Crystal record: HfZr3Co4 (Pmmm)

The starting structure is a calculated one from the Alexandria database (agm005974310).

VASP relaxed the cell in PBEsol, with PBE PAW potentials (Co, Zr_sv, Hf_pv), a 450 eV cutoff, Gaussian smearing of 0.1 eV. That geometry also served for SCAN (VASP). A copy was also relaxed with the machine-learned potential MACE-MPA-0.

Computing times, on virtual CPUs of a shared Intel Xeon server
Method | k-points | One run
PBEsol (VASP) | 12×9×5 | not given
SCAN (VASP) | 12×9×5 | not given
MACE-MPA-0 | n/a | under 1 s on 1 CPU
PBEsol+DMFT (w2dynamics) | 12×8×4 | 7.5 min on 16 CPUs
One run is the wall time to compute the 8-atom cell from scratch, at fixed geometry with those k-points, plus any analysis of its bands, orbitals and charges, which differs between methods. DMFT's k-points and times are for primitive cells, which can have fewer atoms, and one run covers its bands and all the iterations of its loop.

The anisotropy is the energy with the spins across an axis, as a mean over such directions, less that with them along it. Here that axis is the orthorhombic axis of 8.88 Å. It is the spin-orbit part alone, with no dipolar or shape energy, for a perfectly ordered crystal at 0 K, from the magnetic force theorem on a finer k-mesh than the one listed (in the first method, 21×15×7). In tests on 17 metals, PBEsol gave the measured sign for 16, but came within a factor of two for only 10. The spins were started parallel, and another order may lie lower.

Formation energy (eV/atom): PBEsol gives −0.330, MACE-MPA-0 gives −0.308
Spin moment per atom (μB): PBEsol gives 0.18, SCAN gives 0.51
Volume per atom (Å³): PBEsol gives 15.32, MACE-MPA-0 gives 16.12
Magnetocrystalline anisotropy (positive for an easy axis), in meV/atom: PBEsol gives 0.002

It has no band gap in PBEsol, and the states at the Fermi level are mainly Co d. With 17×12×6 k-points in place of 12×9×5, PBEsol gives a spin moment per atom of 0.13 μB. LDA in the program GPAW disagrees on the spin moment per atom, giving 0.00 μB. Dynamical mean-field theory (PBEsol+DMFT in w2dynamics; U = 7.3 eV and J = 0.88 eV on Co d) describes the paramagnet at 600 K. Such results depend on U and J. The paramagnet is a Fermi liquid. It has a mass enhancement of 1.6 and no large unscreened d moment.

At 0 K, MACE-MPA-0 finds no imaginary vibration in a supercell of 64 atoms.

The crystal is orthorhombic (Pmmm). Its primitive cell in fractional coordinates:
a, b, c = 3.127, 4.413, 8.884 Å; α, β, γ = 90°, 90°, 90°
Co 0.5 0.5 0
Co 0.5 0.5 0.5
Co 0.5 0 0.2427
Co 0.5 0 0.7573
Zr 0 0 0.5
Zr 0 0.5 0.2493
Zr 0 0.5 0.7507
Hf 0 0 0